Crystal record: Pb3Mg3Sb2WO14 (P321)

This crystal was modelled from Pb3Zn3P2WO14 (P321) by replacing P by Sb, then replacing Zn by Mg.

PBE: plane-wave DFT (GPAW), gave the structure
CHGNet 0.3.0: machine-learned potential, relaxed for itself

Computing times, on virtual CPUs of a shared server
Method | k-points | One run
PBE (GPAW) | 4×4×6 | 11 min on 8 CPUs
CHGNet 0.3.0 | n/a | under 1 s on 1 CPU
One run is the wall time to compute the 23-atom cell from scratch, at fixed geometry with those k-points, plus any analysis of its bands, orbitals and charges, which differs between methods.

Spin-orbit coupling is left out of the properties listed below, though the crystal holds Pb, Sb and W.

The crystal is trigonal, P321 (No. 150), with a = 8.917 Å, c = 5.319 Å. Its sites are O 6g (0.1999, 0.1234, 0.217), 2d (2/3, 1/3, 0.185), 6g (0.1791, 0.4461, 0.324); Sb 2d (1/3, 2/3, 0.461); Mg 3f (0, 0.2351, 1/2); W 1a (0, 0, 0); Pb 3e (0, 0.6195, 0). Mg has 4 O at 1.98 to 1.99 Å; Sb has 4 O at 1.88 to 1.89 Å; W has 6 O at 1.94 Å.

Property | PBE | CHGNet 0.3.0
Band gap (eV) | 2.56 | n/a
Formation energy (eV/atom) | −1.766 | n/a
Volume per atom (Å³) | 15.92 | 15.68

In PBE the gap is nearly direct; the valence edge is mainly O p and Pb s; the conduction edge is mainly O p and Pb p.

At 0 K, CHGNet 0.3.0 finds it unstable against strain.